Bi4S3Te3 (Immm)

This crystal was modelled from Sb4S3Te3 (Immm; itself made from Sb2Te3 by substitution) by replacing Sb by Bi.

VASP relaxed the cell in LDA, with PBE PAW potentials (S, Te, Bi_d), a 450 eV cutoff, Gaussian smearing of 0.1 eV. A copy was also relaxed with the machine-learned potential MACE-MPA-0.

Computing times, on virtual CPUs of a shared server
Method | k-points | One run
LDA (VASP) | 8×8×8 | 3 min on 6 CPUs
rSCAN (VASP) | 8×8×8 | 3.8 min on 6 CPUs
MACE-MPA-0 | n/a | under 1 s on 1 CPU
One run is the wall time to compute the 10-atom cell from scratch, at fixed geometry with those k-points, plus any analysis of its bands, orbitals and charges, which differs between methods.

A machine-learned potential finds that this structure, once disturbed, distorts and gains at least 198 meV per atom. The density of states is a broadened average over interpolated bands, and can be 20% or more from the value at the Fermi level itself. The formation energy's elemental references include the S8 molecule.

The crystal is orthorhombic (Immm). Its primitive cell in extended XYZ format, in Å:
10
Lattice="-4.0514 0 0 0 6.096 0 2.0257 -3.048 -11.0991" pbc="T T T"
S 0 0 -2.144
S -2.026 3.048 -8.955
S -2.026 3.048 0
Bi -2.026 0 -9.039
Bi 0 3.048 -2.06
Bi -2.026 0 -4.078
Bi 0 3.048 -7.021
Te -2.026 3.048 -4.421
Te 0 0 -6.678
Te -2.026 0 0

Property | Method and value
Formation energy (eV/atom) | LDA gives −0.069, MACE-MPA-0 gives −0.044
Volume per atom (Å³) | LDA gives 27.41, MACE-MPA-0 gives 30.29
Density of states at E_F (states/eV per atom) | LDA gives 0.63

It has no band gap in LDA, and the states at the Fermi level are mainly Bi p and Te p.

At 0 K, MACE-MPA-0 finds it unstable, with imaginary vibration at the zone centre (down to 124i cm⁻¹).